Relaxed structures: Pt2Sn3

The crystal structure of Pt2Sn3 was changed from P63/mmc to R-3c or P21/m. The composition was held, and the atoms and the lattice relaxed within each structure's symmetry.

Pt2Sn3 (P63/mmc), relaxed in r2SCAN (VASP):
{"group": "P6_3/mmc", "cell": {"a": 4.372, "c": 13.077}, "sites": [["Pt", "4f", "1/3", "2/3", 0.1431], ["Sn", "2b", 0, 0, 0.25], ["Sn", "4f", "1/3", "2/3", 0.5709]]}

Pt2Sn3 (R-3c), relaxed in r2SCAN (VASP):
{"group": "R-3c", "cell": {"a": 6.844, "c": 17.001}, "sites": [["Pt", "12c", 0, 0, 0.1652], ["Sn", "18e", 0, 0.3407, 0.25]]}

Pt2Sn3 (R-3c), relaxed in PBEsol (VASP):
{"group": "R-3c", "cell": {"a": 6.799, "c": 16.916}, "sites": [["Pt", "12c", 0, 0, 0.1663], ["Sn", "18e", 0, 0.3435, 0.25]]}

Pt2Sn3 (P21/m), relaxed in r2SCAN (VASP):
{"group": "P2_1/m", "cell": {"a": 6.59, "b": 3.954, "c": 8.792, "beta": 94.12}, "sites": [["Pt", "2e", 0.1838, 0.75, 0.1755], ["Pt", "2e", 0.2933, 0.75, 0.5146], ["Sn", "2e", 0.0657, 0.25, 0.3595], ["Sn", "2e", 0.196, 0.25, 0.974], ["Sn", "2e", 0.4275, 0.25, 0.7053]]}

Pt2Sn3 (P21/m), relaxed in PBEsol (VASP):
{"group": "P2_1/m", "cell": {"a": 6.537, "b": 3.856, "c": 8.859, "beta": 94.43}, "sites": [["Pt", "2e", 0.1823, 0.75, 0.1764], ["Pt", "2e", 0.3019, 0.75, 0.5115], ["Sn", "2e", 0.0583, 0.25, 0.36], ["Sn", "2e", 0.1986, 0.25, 0.9729], ["Sn", "2e", 0.4266, 0.25, 0.7086]]}
